Relaxed structures: KO4Cl

Hydrostatic pressure was applied to KO4Cl. The atoms and the lattice relaxed at each pressure.

KO4Cl (F-43m), at 1.5 GPa, relaxed in PBE (VASP):
{"group": "F-43m", "cell": {"a": 7.427}, "sites": [["Cl", "4b", 0, 0, 0.5], ["K", "4a", 0, 0, 0], ["O", "16e", 0.1137, 0.1137, 0.3863]]}

KO4Cl (F-43m), at 3 GPa, relaxed in PBE (VASP):
{"group": "F-43m", "cell": {"a": 7.294}, "sites": [["Cl", "4b", 0, 0, 0.5], ["K", "4a", 0, 0, 0], ["O", "16e", 0.1155, 0.1155, 0.3845]]}

KO4Cl (F-43m), at 4.5 GPa, relaxed in PBE (VASP):
{"group": "F-43m", "cell": {"a": 7.195}, "sites": [["Cl", "4b", 0, 0, 0.5], ["K", "4a", 0, 0, 0], ["O", "16e", 0.1169, 0.1169, 0.3831]]}
